Crystal record: Li2ScTaTe4 (P2/m)

This crystal was modelled from Li2ScTaSe4 (P2/m; itself made from LiZrSe2 by substitution) by replacing Se by Te.

PBE: plane-wave DFT (VASP), gave the structure
PET-OMAD-S: machine-learned potential, relaxed for itself

Computing times, on virtual CPUs of a shared server
Method | k-points | One run
PBE (VASP) | 6×11×6 | 3 min on 6 CPUs
PET-OMAD-S | n/a | under 1 s on 1 CPU
One run is the wall time to compute the 8-atom cell from scratch, at fixed geometry with those k-points, plus any analysis of its bands, orbitals and charges, which differs between methods.

A machine-learned potential finds that this structure, once disturbed, distorts and gains at least 32 meV per atom. The density of states is a broadened average over interpolated bands, and can be 20% or more from the value at the Fermi level itself.

The crystal is monoclinic (P2/m). Its primitive cell in POSCAR format:
Li2ScTaTe4
1.0
6.9622 0 0.0087
0 3.9843 0
0.0091 0 7.0186
Li Sc Te Ta
2 1 4 1
Direct
0 0 0.5
0.5 0.5 0.5
0.5 0.5 0
0.3262 0 0.7509
0.1616 0.5 0.2434
0.8384 0.5 0.7566
0.6738 0 0.2491
0 0 0

Formation energy (eV/atom): PBE gives −0.788, PET-OMAD-S gives −0.808
Volume per atom (Å³): PBE gives 24.34, PET-OMAD-S gives 23.15
Bulk modulus (GPa): PET-OMAD-S gives 44
Density of states at E_F (states/eV per atom): PBE gives 0.50

It has no band gap in PBE, and the states at the Fermi level are mainly Ta d.

At 0 K, PET-OMAD-S finds it unstable, with imaginary vibration in a supercell of 64 atoms (down to 104i cm⁻¹).